Relaxed structures: Sc2S3

In Sc2S3, every Sc atom was replaced by Y, Sb or Lu. Each began in the structure of Sc2S3, and the atoms and the lattice relaxed within its symmetry.

Sc2S3 (Fddd), relaxed in r2SCAN (VASP):
{"group": "Fddd", "origin": 2, "cell": {"a": 7.421, "b": 10.428, "c": 22.139}, "sites": [["S", "16e", 0.1155, 0.375, 0.875], ["S", "32h", 0.1167, 0.3703, 0.7056], ["Sc", "16g", 0.125, 0.125, 0.3726], ["Sc", "16g", 0.125, 0.125, 0.5414]]}

Y2S3 (Fddd), relaxed in r2SCAN (VASP):
{"group": "Fddd", "origin": 2, "cell": {"a": 7.955, "b": 11.097, "c": 23.59}, "sites": [["S", "16e", 0.1094, 0.375, 0.875], ["S", "32h", 0.112, 0.369, 0.7045], ["Y", "16g", 0.125, 0.125, 0.3704], ["Y", "16g", 0.125, 0.125, 0.5402]]}

Sb2S3 (Fddd), unstable to distortion according to a learned potential, relaxed in r2SCAN (VASP):
{"group": "Fddd", "origin": 2, "cell": {"a": 8.452, "b": 10.999, "c": 23.561}, "sites": [["S", "16e", 0.1025, 0.375, 0.875], ["S", "32h", 0.0942, 0.3732, 0.0457], ["Sb", "16g", 0.125, 0.125, 0.3813], ["Sb", "16g", 0.125, 0.125, 0.5431]]}

Sb2S3 (Fddd), unstable to distortion according to a learned potential, relaxed in PBEsol (VASP):
{"group": "Fddd", "origin": 2, "cell": {"a": 8.096, "b": 10.962, "c": 23.354}, "sites": [["S", "16e", 0.1113, 0.375, 0.875], ["S", "32h", 0.106, 0.3748, 0.045], ["Sb", "16g", 0.125, 0.125, 0.3792], ["Sb", "16g", 0.125, 0.125, 0.5428]]}

Lu2S3 (Fddd), relaxed in r2SCAN (VASP):
{"group": "Fddd", "origin": 2, "cell": {"a": 7.738, "b": 10.826, "c": 23.023}, "sites": [["Lu", "16g", 0.125, 0.125, 0.0406], ["Lu", "16g", 0.125, 0.125, 0.3787], ["S", "16e", 0.1127, 0.375, 0.375], ["S", "32h", 0.1144, 0.3701, 0.2052]]}

Lu2S3 (Fddd), relaxed in LDA (GPAW):
{"group": "Fddd", "origin": 2, "cell": {"a": 7.556, "b": 10.566, "c": 22.483}, "sites": [["Lu", "16g", 0.125, 0.125, 0.3716], ["Lu", "16g", 0.125, 0.125, 0.5406], ["S", "16e", 0.1165, 0.375, 0.875], ["S", "32h", 0.1166, 0.3723, 0.706]]}

Y2S3 (Fddd), held on the lattice of Sc2S3, relaxed in r2SCAN (VASP):
{"group": "Fddd", "origin": 2, "cell": {"a": 7.422, "b": 10.428, "c": 22.14}, "sites": [["S", "16e", 0.1181, 0.375, 0.375], ["S", "32h", 0.1233, 0.3705, 0.2092], ["Y", "16g", 0.125, 0.125, 0.3736], ["Y", "16g", 0.125, 0.125, 0.5412]]}

Y2S3 (Fddd), held on the lattice of Sc2S3, relaxed in PBEsol (VASP):
{"group": "Fddd", "origin": 2, "cell": {"a": 7.325, "b": 10.281, "c": 21.843}, "sites": [["S", "16e", 0.1134, 0.375, 0.375], ["S", "32h", 0.1203, 0.3687, 0.2101], ["Y", "16g", 0.125, 0.125, 0.3747], ["Y", "16g", 0.125, 0.125, 0.5417]]}
